Computed properties of Li2AlIrO4 (P2/m)

Li2AlIrO4 was derived from Li2InRhO4 (P2/m) by replacing In by Al, then replacing Rh by Ir.

HSE06: hybrid DFT (our DFT code), gave the structure
r2SCAN: meta-GGA DFT (our DFT code), relaxed for itself
RPA@r2SCAN: random-phase approximation (VASP), at the HSE06 geometry

Computing times, on virtual CPUs of a shared Intel Xeon server
Method | k-points | One run
HSE06 (our DFT code) | 5×9×5 | 1.9 min on 2 CPUs
r2SCAN (our DFT code) | 5×9×5 | 1.7 min on 1 CPU
TPSS (Quantum ESPRESSO) | 5×9×5 | not given
revM11 (VASP) | 3×5×3 | not given
RPA@r2SCAN (VASP) | n/a | not given
HSE06+BSE (VASP) | 5×9×5 | not given
One run is the wall time to compute the 8-atom cell from scratch, at fixed geometry with those k-points, plus any analysis of its bands, orbitals and charges, which differs between methods. The time of a method with +BSE in its name includes its semilocal bands and screening, but not the run whose gap it borrows. The RPA's time for a cell covers about twenty starts of its program, on the primitive cell and several k-meshes, which count as one run.

Spin-orbit coupling is left out of the properties listed below, though the crystal holds Ir. The RPA's numerical error is about 5 meV per atom in a crystal with a clear gap and 15 in one without, or at times three times that, so it doesn't resolve smaller differences.

data_Li2AlIrO4
_symmetry_space_group_name_H-M 'P2/m'
_symmetry_Int_Tables_number 10
_cell_length_a 5.02
_cell_length_b 2.929
_cell_length_c 5.134
_cell_angle_alpha 90
_cell_angle_beta 109.85
_cell_angle_gamma 90
loop_
_atom_site_label
_atom_site_fract_x
_atom_site_fract_y
_atom_site_fract_z
Li1 0 0 0
Li2 0 0.5 0.5
O1 0.7194 0 0.2232
O2 0.2804 0.5 0.2327
Ir1 0.5 0 0.5
Al1 0.5 0.5 0

Li has 6 O at 2.10 to 2.27 Å; Al has 6 O at 1.88 to 1.95 Å; Ir has 6 O at 2.05 to 2.07 Å.

Property | Method and value
Band gap (eV) | HSE06 gives 3.43, r2SCAN gives 1.88
Formation energy (eV/atom) | HSE06 gives −1.983, r2SCAN gives −2.062, RPA@r2SCAN gives −2.093
Volume per atom (Å³) | HSE06 gives 8.87, r2SCAN gives 8.93
Harmonic-mean electron mass (m_e) | r2SCAN gives 1.001

In HSE06 the gap is indirect. revM11 typically makes a semiconductor's gap 4.3 eV too wide. The hybrid revM11 in the program VASP disagrees on the band gap, giving 9.47 eV. Excitons were added by the Bethe-Salpeter equation (HSE06+BSE, in VASP), on r2SCAN bands moved rigidly to the gap of HSE06. In tests, such excitons' binding energies lay 10 to 90% above those of published calculations. The ions are held still. In a polar crystal their screening weakens the real binding, at times severalfold if it is well under 1 eV. In HSE06+BSE, the lowest direct exciton's binding energy is 2.01 eV. The binding energy counts from the smallest direct gap, and that exciton is dark or weak.

At 0 K, HSE06 finds no imaginary vibration at the zone centre.